Relaxed structures: AcH2

A uniaxial stress strained AcH2 along [111]. Positive strain is tensile. The atoms and the rest of the lattice relaxed, so that the only stress is the imposed one.

AcH2 (Fm-3m), relaxed in r2SCAN+rVV10 (VASP):
{"group": "Fm-3m", "cell": {"a": 5.896}, "sites": [["Ac", "4a", 0, 0, 0], ["H", "8c", 0.25, 0.25, 0.25]]}

AcH2 (Fm-3m), -0.75% uniaxial strain along [111], relaxed in r2SCAN (our DFT code):
{"group": "R-3m", "cell": {"a": 4.191, "c": 10.175}, "sites": [["Ac", "3a", 0, 0, 0], ["H", "6c", 0, 0, 0.2509]]}

AcH2 (Fm-3m), -0.75% uniaxial strain along [111], relaxed in PBEsol (VASP):
{"group": "R-3m", "cell": {"a": 4.135, "c": 10.037}, "sites": [["Ac", "3a", 0, 0, 0], ["H", "6c", 0, 0, 0.251]]}

AcH2 (Fm-3m), -0.75% uniaxial strain along [111], relaxed in LDA+SOC (our DFT code):
{"group": "R-3m", "cell": {"a": 4.104, "c": 9.962}, "sites": [["Ac", "3a", 0, 0, 0], ["H", "6c", 0, 0, 0.2511]]}

AcH2 (Fm-3m), -0.75% uniaxial strain along [111], relaxed in r2SCAN+rVV10 (VASP):
{"group": "R-3m", "cell": {"a": 4.175, "c": 10.136}, "sites": [["Ac", "3a", 0, 0, 0], ["H", "6c", 0, 0, 0.2509]]}

AcH2 (Fm-3m), -1.5% uniaxial strain along [111], relaxed in r2SCAN (our DFT code):
{"group": "R-3m", "cell": {"a": 4.196, "c": 10.099}, "sites": [["Ac", "3a", 0, 0, 0], ["H", "6c", 0, 0, 0.2518]]}

AcH2 (Fm-3m), -1.5% uniaxial strain along [111], relaxed in PBEsol (VASP):
{"group": "R-3m", "cell": {"a": 4.141, "c": 9.961}, "sites": [["Ac", "3a", 0, 0, 0], ["H", "6c", 0, 0, 0.2521]]}

AcH2 (Fm-3m), -1.5% uniaxial strain along [111], relaxed in LDA+SOC (our DFT code):
{"group": "R-3m", "cell": {"a": 4.11, "c": 9.887}, "sites": [["Ac", "3a", 0, 0, 0], ["H", "6c", 0, 0, 0.2522]]}

AcH2 (Fm-3m), -1.5% uniaxial strain along [111], relaxed in r2SCAN+rVV10 (VASP):
{"group": "R-3m", "cell": {"a": 4.18, "c": 10.059}, "sites": [["Ac", "3a", 0, 0, 0], ["H", "6c", 0, 0, 0.2518]]}

AcH2 (Fm-3m), -2.25% uniaxial strain along [111], relaxed in r2SCAN (our DFT code):
{"group": "R-3m", "cell": {"a": 4.202, "c": 10.022}, "sites": [["Ac", "3a", 0, 0, 0], ["H", "6c", 0, 0, 0.2527]]}

AcH2 (Fm-3m), -2.25% uniaxial strain along [111], relaxed in PBEsol (VASP):
{"group": "R-3m", "cell": {"a": 4.147, "c": 9.886}, "sites": [["Ac", "3a", 0, 0, 0], ["H", "6c", 0, 0, 0.2533]]}

AcH2 (Fm-3m), -2.25% uniaxial strain along [111], relaxed in LDA+SOC (our DFT code):
{"group": "R-3m", "cell": {"a": 4.117, "c": 9.812}, "sites": [["Ac", "3a", 0, 0, 0], ["H", "6c", 0, 0, 0.2534]]}

AcH2 (Fm-3m), -2.25% uniaxial strain along [111], relaxed in r2SCAN+rVV10 (VASP):
{"group": "R-3m", "cell": {"a": 4.186, "c": 9.983}, "sites": [["Ac", "3a", 0, 0, 0], ["H", "6c", 0, 0, 0.2528]]}

AcH2 (Fm-3m), -2.25% uniaxial strain along [111], other dimensions held, relaxed in r2SCAN (our DFT code):
{"group": "R-3m", "cell": {"a": 4.186, "c": 10.022}, "sites": [["Ac", "3a", 0, 0, 0], ["H", "6c", 0, 0, 0.2524]]}

AcH2 (Fm-3m), -2.25% uniaxial strain along [111], other dimensions held, relaxed in PBEsol (VASP):
{"group": "R-3m", "cell": {"a": 4.129, "c": 9.886}, "sites": [["Ac", "3a", 0, 0, 0], ["H", "6c", 0, 0, 0.2528]]}

AcH2 (Fm-3m), -2.25% uniaxial strain along [111], other dimensions held, relaxed in LDA+SOC (our DFT code):
{"group": "R-3m", "cell": {"a": 4.098, "c": 9.812}, "sites": [["Ac", "3a", 0, 0, 0], ["H", "6c", 0, 0, 0.2529]]}

AcH2 (Fm-3m), -2.25% uniaxial strain along [111], other dimensions held, relaxed in r2SCAN+rVV10 (VASP):
{"group": "R-3m", "cell": {"a": 4.169, "c": 9.983}, "sites": [["Ac", "3a", 0, 0, 0], ["H", "6c", 0, 0, 0.2525]]}
